Relaxed structures: BeSe2

The crystal structure of BeSe2 at 2 GPa was changed from Pnnm to pyrite, P63/mmc or C2/m. The composition was held, and the atoms and the lattice relaxed at 2 GPa within each structure's symmetry.

BeSe2 (Pnnm), at 2 GPa, relaxed in PBEsol (VASP):
{"group": "Pnnm", "cell": {"a": 4.811, "b": 5.831, "c": 3.594}, "sites": [["Be", "2a", 0, 0, 0], ["Se", "4g", 0.199, 0.3773, 0]]}

BeSe2 (Pnnm), at 2 GPa, relaxed in PBEsol+D3 (GPAW):
{"group": "Pnnm", "cell": {"a": 4.779, "b": 5.808, "c": 3.564}, "sites": [["Be", "2a", 0, 0, 0], ["Se", "4g", 0.1987, 0.377, 0]]}

BeSe2 (Pnnm), at 2 GPa, relaxed in rMS-RPBEl (VASP):
{"group": "Pnnm", "cell": {"a": 4.865, "b": 5.89, "c": 3.658}, "sites": [["Be", "2a", 0, 0, 0], ["Se", "4g", 0.1969, 0.3798, 0]]}

BeSe2 (Pa-3), at 2 GPa, relaxed in PBEsol (VASP):
{"group": "Pa-3", "cell": {"a": 5.817}, "sites": [["Be", "4a", 0, 0, 0], ["Se", "8c", 0.1178, 0.6178, 0.8822]]}

BeSe2 (Pa-3), at 2 GPa, relaxed in PBEsol+D3 (GPAW):
{"group": "Pa-3", "cell": {"a": 5.783}, "sites": [["Be", "4a", 0, 0, 0], ["Se", "8c", 0.1181, 0.6181, 0.8819]]}

BeSe2 (Pa-3), at 2 GPa, relaxed in r2SCAN (GPAW):
{"group": "Pa-3", "cell": {"a": 5.884}, "sites": [["Be", "4a", 0, 0, 0], ["Se", "8c", 0.1155, 0.6155, 0.8845]]}

BeSe2 (Pa-3), at 2 GPa, relaxed in rMS-RPBEl (VASP):
{"group": "Pa-3", "cell": {"a": 5.889}, "sites": [["Be", "4a", 0, 0, 0], ["Se", "8c", 0.1161, 0.6161, 0.8839]]}

BeSe2 (Pa-3), at 2 GPa, relaxed in HSE06 (VASP):
{"group": "Pa-3", "cell": {"a": 5.845}, "sites": [["Be", "4a", 0, 0, 0], ["Se", "8c", 0.1155, 0.6155, 0.8845]]}

BeSe2 (P63/mmc), at 2 GPa, relaxed in PBEsol (VASP):
{"group": "P6_3/mmc", "cell": {"a": 3.638, "c": 9.502}, "sites": [["Be", "2a", 0, 0, 0], ["Se", "4f", "1/3", "2/3", 0.1222]]}

BeSe2 (P63/mmc), at 2 GPa, relaxed in PBEsol+D3 (GPAW):
{"group": "P6_3/mmc", "cell": {"a": 3.609, "c": 9.461}, "sites": [["Be", "2a", 0, 0, 0], ["Se", "4f", "1/3", "2/3", 0.1227]]}

BeSe2 (P63/mmc), at 2 GPa, relaxed in r2SCAN (GPAW):
{"group": "P6_3/mmc", "cell": {"a": 3.684, "c": 9.483}, "sites": [["Be", "2a", 0, 0, 0], ["Se", "4f", "1/3", "2/3", 0.1234]]}

BeSe2 (P63/mmc), at 2 GPa, relaxed in rMS-RPBEl (VASP):
{"group": "P6_3/mmc", "cell": {"a": 3.704, "c": 9.507}, "sites": [["Be", "2a", 0, 0, 0], ["Se", "4f", "1/3", "2/3", 0.1228]]}

BeSe2 (P63/mmc), at 2 GPa, relaxed in HSE06 (VASP):
{"group": "P6_3/mmc", "cell": {"a": 3.677, "c": 9.398}, "sites": [["Be", "2a", 0, 0, 0], ["Se", "4f", "1/3", "2/3", 0.1238]]}

BeSe2 (C2/m), at 2 GPa, relaxed in PBEsol (VASP):
{"group": "C2/m", "cell": {"a": 6.095, "b": 3.719, "c": 5.192, "beta": 113.16}, "sites": [["Be", "2a", 0, 0, 0], ["Se", "4i", 0.0679, 0.5, 0.7559]]}

BeSe2 (C2/m), at 2 GPa, relaxed in PBEsol+D3 (GPAW):
{"group": "C2/m", "cell": {"a": 6.031, "b": 3.706, "c": 5.173, "beta": 113.58}, "sites": [["Be", "2a", 0, 0, 0], ["Se", "4i", 0.0656, 0.5, 0.7548]]}
